Relaxed structures: SiO2

One point defect at a time was put into SiO2: O vacancy (site 1 of 2); Si vacancy. The perfect cell has 24 atoms. Its lattice was held, and the atoms relaxed.

SiO2 (Im-3m), relaxed in HSE06 (VASP):
{"group": "Im-3m", "cell": {"a": 9.881}, "sites": [["O", "8c", 0.25, 0.25, 0.25], ["O", "24h", 0, 0.1887, 0.1887], ["Si", "16f", 0.1569, 0.1569, 0.1569]]}

SiO2 (Im-3m), relaxed in PBEsol (VASP):
{"group": "Im-3m", "cell": {"a": 9.926}, "sites": [["O", "8c", 0.25, 0.25, 0.25], ["O", "24h", 0, 0.1894, 0.1894], ["Si", "16f", 0.1568, 0.1568, 0.1568]]}

SiO2 (Im-3m), relaxed in BEEF-vdW (VASP):
{"group": "Im-3m", "cell": {"a": 9.948}, "sites": [["O", "8c", 0.25, 0.25, 0.25], ["O", "24h", 0, 0.1892, 0.1892], ["Si", "16f", 0.157, 0.157, 0.157]]}

SiO2 (Im-3m), relaxed in rSCAN (VASP):
{"group": "Im-3m", "cell": {"a": 9.872}, "sites": [["O", "8c", 0.25, 0.25, 0.25], ["O", "24h", 0, 0.1888, 0.1888], ["Si", "16f", 0.1569, 0.1569, 0.1569]]}

SiO2 (Im-3m), relaxed in vdW-DF2 (SIESTA):
{"group": "Im-3m", "cell": {"a": 10.09}, "sites": [["O", "8c", 0.25, 0.25, 0.25], ["O", "24h", 0, 0.1898, 0.1898], ["Si", "16f", 0.1568, 0.1568, 0.1568]]}

A neutral O vacancy (site 1 of 2) in SiO2 (Im-3m), 24-atom cell, relaxed in HSE06 (VASP):
{"group": "R-3m", "cell": {"a": 13.974, "c": 8.557}, "sites": [["O", "9d", 0, 0.5, 0.5], ["O", "18f", 0, 0.1848, 0], ["O", "18h", 0.0627, 0.1255, 0.7363], ["Si", "6c", 0, 0, 0.3387], ["Si", "18h", 0.1033, 0.2065, 0.8898]]}

A neutral O vacancy (site 1 of 2) in SiO2 (Im-3m), 24-atom cell, relaxed in PBEsol (VASP):
{"group": "R-3m", "cell": {"a": 14.038, "c": 8.597}, "sites": [["O", "9d", 0, 0.5, 0.5], ["O", "18f", 0, 0.1855, 0], ["O", "18h", 0.0629, 0.1259, 0.7355], ["Si", "6c", 0, 0, 0.3388], ["Si", "18h", 0.1032, 0.2064, 0.8899]]}

A neutral O vacancy (site 1 of 2) in SiO2 (Im-3m), 24-atom cell, relaxed in r2SCAN (VASP):
{"group": "R-3m", "cell": {"a": 13.985, "c": 8.564}, "sites": [["O", "9d", 0, 0.5, 0.5], ["O", "18f", 0, 0.185, 0], ["O", "18h", 0.0628, 0.1255, 0.7364], ["Si", "6c", 0, 0, 0.3387], ["Si", "18h", 0.1033, 0.2066, 0.8899]]}

A neutral O vacancy (site 1 of 2) in SiO2 (Im-3m), 24-atom cell, relaxed in BEEF-vdW (VASP):
{"group": "R-3m", "cell": {"a": 14.068, "c": 8.615}, "sites": [["O", "9d", 0, 0.5, 0.5], ["O", "18f", 0, 0.1853, 0], ["O", "18h", 0.063, 0.126, 0.7354], ["Si", "6c", 0, 0, 0.3391], ["Si", "18h", 0.1033, 0.2067, 0.8898]]}

A neutral O vacancy (site 1 of 2) in SiO2 (Im-3m), 24-atom cell, relaxed in rSCAN (VASP):
{"group": "R-3m", "cell": {"a": 13.961, "c": 8.55}, "sites": [["O", "9d", 0, 0.5, 0.5], ["O", "18f", 0, 0.185, 0], ["O", "18h", 0.0627, 0.1255, 0.7364], ["Si", "6c", 0, 0, 0.3387], ["Si", "18h", 0.1033, 0.2066, 0.8899]]}

A neutral O vacancy (site 1 of 2) in SiO2 (Im-3m), 24-atom cell, relaxed in vdW-DF2 (SIESTA):
{"group": "R-3m", "cell": {"a": 14.27, "c": 8.738}, "sites": [["O", "9d", 0, 0.5, 0.5], ["O", "18f", 0, 0.1856, 0], ["O", "18h", 0.0632, 0.1264, 0.7335], ["Si", "6c", 0, 0, 0.342], ["Si", "18h", 0.1031, 0.2061, 0.8892]]}
